Relaxed structures: Al3B3P4As2

In Al3B3P4As2, every B atom was replaced by Ga or In. Each began in the structure of Al3B3P4As2, and the atoms and the lattice relaxed within its symmetry.

Al3B3P4As2 (P3m1), relaxed in LDA (Quantum ESPRESSO):
{"group": "P3m1", "cell": {"a": 3.54, "c": 17.93}, "sites": [["Al", "1a", 0, 0, 0.3236], ["Al", "1a", 0, 0, 0.8458], ["Al", "1c", "2/3", "1/3", 0.6624], ["As", "1a", 0, 0, 0.1874], ["As", "1b", "1/3", "2/3", 0.3837], ["B", "1b", "1/3", "2/3", 0.0088], ["B", "1b", "1/3", "2/3", 0.4988], ["B", "1c", "2/3", "1/3", 0.1502], ["P", "1a", 0, 0, 0.7163], ["P", "1b", "1/3", "2/3", 0.8997], ["P", "1c", "2/3", "1/3", 0.0422], ["P", "1c", "2/3", "1/3", 0.531]]}

Al3B3P4As2 (P3m1), relaxed in r2SCAN-L (VASP):
{"group": "P3m1", "cell": {"a": 3.584, "c": 17.999}, "sites": [["Al", "1a", 0, 0, 0.3246], ["Al", "1a", 0, 0, 0.8458], ["Al", "1c", "2/3", "1/3", 0.6636], ["As", "1a", 0, 0, 0.1881], ["As", "1b", "1/3", "2/3", 0.3832], ["B", "1b", "1/3", "2/3", 0.0076], ["B", "1b", "1/3", "2/3", 0.4989], ["B", "1c", "2/3", "1/3", 0.1501], ["P", "1a", 0, 0, 0.716], ["P", "1b", "1/3", "2/3", 0.898], ["P", "1c", "2/3", "1/3", 0.0419], ["P", "1c", "2/3", "1/3", 0.5323]]}

Al3Ga3P4As2 (P3m1), relaxed in r2SCAN (VASP):
{"group": "P3m1", "cell": {"a": 3.911, "c": 19.168}, "sites": [["Al", "1a", 0, 0, 0.3334], ["Al", "1a", 0, 0, 0.8335], ["Al", "1c", "2/3", "1/3", 0.6697], ["As", "1a", 0, 0, 0.2055], ["As", "1b", "1/3", "2/3", 0.3781], ["Ga", "1b", "1/3", "2/3", 0.5061], ["Ga", "1b", "1/3", "2/3", 0.9971], ["Ga", "1c", "2/3", "1/3", 0.1601], ["P", "1a", 0, 0, 0.7097], ["P", "1b", "1/3", "2/3", 0.8734], ["P", "1c", "2/3", "1/3", 0.0371], ["P", "1c", "2/3", "1/3", 0.5462]]}

Al3Ga3P4As2 (P3m1), relaxed in PBEsol (VASP):
{"group": "P3m1", "cell": {"a": 3.908, "c": 19.153}, "sites": [["Al", "1a", 0, 0, 0.3332], ["Al", "1a", 0, 0, 0.8337], ["Al", "1c", "2/3", "1/3", 0.6698], ["As", "1a", 0, 0, 0.205], ["As", "1b", "1/3", "2/3", 0.3786], ["Ga", "1b", "1/3", "2/3", 0.5065], ["Ga", "1b", "1/3", "2/3", 0.9971], ["Ga", "1c", "2/3", "1/3", 0.1596], ["P", "1a", 0, 0, 0.7098], ["P", "1b", "1/3", "2/3", 0.8736], ["P", "1c", "2/3", "1/3", 0.0368], ["P", "1c", "2/3", "1/3", 0.5462]]}

Al3Ga3P4As2 (P3m1), relaxed in LDA (Quantum ESPRESSO):
{"group": "P3m1", "cell": {"a": 3.876, "c": 18.996}, "sites": [["Al", "1a", 0, 0, 0.3332], ["Al", "1a", 0, 0, 0.8338], ["Al", "1c", "2/3", "1/3", 0.6697], ["As", "1a", 0, 0, 0.2051], ["As", "1b", "1/3", "2/3", 0.3785], ["Ga", "1b", "1/3", "2/3", 0.5063], ["Ga", "1b", "1/3", "2/3", 0.9973], ["Ga", "1c", "2/3", "1/3", 0.1597], ["P", "1a", 0, 0, 0.7098], ["P", "1b", "1/3", "2/3", 0.8738], ["P", "1c", "2/3", "1/3", 0.0369], ["P", "1c", "2/3", "1/3", 0.546]]}

Al3In3P4As2 (P3m1), relaxed in PBEsol (VASP):
{"group": "P3m1", "cell": {"a": 4.058, "c": 19.926}, "sites": [["Al", "1a", 0, 0, 0.3373], ["Al", "1a", 0, 0, 0.827], ["Al", "1c", "2/3", "1/3", 0.6727], ["As", "1a", 0, 0, 0.2147], ["As", "1b", "1/3", "2/3", 0.3768], ["In", "1b", "1/3", "2/3", 0.5088], ["In", "1b", "1/3", "2/3", 0.9901], ["In", "1c", "2/3", "1/3", 0.1627], ["P", "1a", 0, 0, 0.7078], ["P", "1b", "1/3", "2/3", 0.8619], ["P", "1c", "2/3", "1/3", 0.0359], ["P", "1c", "2/3", "1/3", 0.5545]]}

Al3In3P4As2 (P3m1), relaxed in r2SCAN-L (VASP):
{"group": "P3m1", "cell": {"a": 4.063, "c": 20.0}, "sites": [["Al", "1a", 0, 0, 0.3373], ["Al", "1a", 0, 0, 0.8263], ["Al", "1c", "2/3", "1/3", 0.6728], ["As", "1a", 0, 0, 0.2155], ["As", "1b", "1/3", "2/3", 0.3764], ["In", "1b", "1/3", "2/3", 0.5089], ["In", "1b", "1/3", "2/3", 0.9896], ["In", "1c", "2/3", "1/3", 0.1628], ["P", "1a", 0, 0, 0.708], ["P", "1b", "1/3", "2/3", 0.8612], ["P", "1c", "2/3", "1/3", 0.0359], ["P", "1c", "2/3", "1/3", 0.5554]]}
